Relaxed structures: PdCu7In4

A uniaxial stress strained PdCu7In4 along [11-20]. Positive strain is tensile. The atoms and the rest of the lattice relaxed, so that the only stress is the imposed one.

PdCu7In4 (P-3m1), unstable to distortion according to a learned potential, relaxed in PBEsol (VASP):
{"group": "P-3m1", "cell": {"a": 4.346, "c": 10.833}, "sites": [["Cu", "1a", 0, 0, 0], ["Cu", "2c", 0, 0, 0.2441], ["Cu", "2d", "1/3", "2/3", 0.1561], ["Cu", "2d", "1/3", "2/3", 0.6603], ["In", "2d", "1/3", "2/3", 0.3976], ["In", "2d", "1/3", "2/3", 0.9004], ["Pd", "1b", 0, 0, 0.5]]}

PdCu7In4 (P-3m1), -1% uniaxial strain along [11-20], relaxed in PBEsol (VASP):
{"group": "C2/m", "cell": {"a": 7.601, "b": 4.302, "c": 10.835, "beta": 90.8}, "sites": [["Cu", "2a", 0, 0, 0], ["Cu", "4i", 0.0001, 0, 0.7559], ["Cu", "4i", 0.1638, 0.5, 0.1564], ["Cu", "4i", 0.1639, 0.5, 0.6608], ["In", "4i", 0.1672, 0.5, 0.9008], ["In", "4i", 0.1672, 0.5, 0.3978], ["Pd", "2c", 0, 0, 0.5]]}

PdCu7In4 (P-3m1), -0.5% uniaxial strain along [11-20], relaxed in PBEsol (VASP):
{"group": "C2/m", "cell": {"a": 7.561, "b": 4.324, "c": 10.834, "beta": 90.39}, "sites": [["Cu", "2a", 0, 0, 0], ["Cu", "4i", 0, 0, 0.7559], ["Cu", "4i", 0.1653, 0.5, 0.6605], ["Cu", "4i", 0.1653, 0.5, 0.1562], ["In", "4i", 0.1669, 0.5, 0.9005], ["In", "4i", 0.1669, 0.5, 0.3977], ["Pd", "2c", 0, 0, 0.5]]}

PdCu7In4 (P-3m1), +0.5% uniaxial strain along [11-20], relaxed in PBEsol (VASP):
{"group": "C2/m", "cell": {"a": 7.496, "b": 4.368, "c": 10.828, "beta": 90.44}, "sites": [["Cu", "2a", 0, 0, 0], ["Cu", "4i", 0.0001, 0, 0.2441], ["Cu", "4i", 0.1674, 0.5, 0.844], ["Cu", "4i", 0.1675, 0.5, 0.3398], ["In", "4i", 0.1667, 0.5, 0.6024], ["In", "4i", 0.1668, 0.5, 0.0996], ["Pd", "2c", 0, 0, 0.5]]}

PdCu7In4 (P-3m1), +1% uniaxial strain along [11-20], relaxed in PBEsol (VASP):
{"group": "C2/m", "cell": {"a": 7.473, "b": 4.389, "c": 10.82, "beta": 90.65}, "sites": [["Cu", "2a", 0, 0, 0], ["Cu", "4i", 0, 0, 0.2441], ["Cu", "4i", 0.1688, 0.5, 0.8443], ["Cu", "4i", 0.1689, 0.5, 0.34], ["In", "4i", 0.1663, 0.5, 0.6025], ["In", "4i", 0.1665, 0.5, 0.0997], ["Pd", "2c", 0, 0, 0.5]]}

PdCu7In4 (P-3m1), +1% uniaxial strain along [11-20], other dimensions held, relaxed in PBEsol (VASP):
{"group": "C2/m", "cell": {"a": 7.527, "b": 4.389, "c": 10.832, "beta": 90.0}, "sites": [["Cu", "2a", 0, 0, 0], ["Cu", "4i", 0.0005, 0, 0.7559], ["Cu", "4i", 0.1699, 0.5, 0.3413], ["Cu", "4i", 0.17, 0.5, 0.8453], ["In", "4i", 0.1652, 0.5, 0.1006], ["In", "4i", 0.1653, 0.5, 0.6031], ["Pd", "2c", 0, 0, 0.5]]}
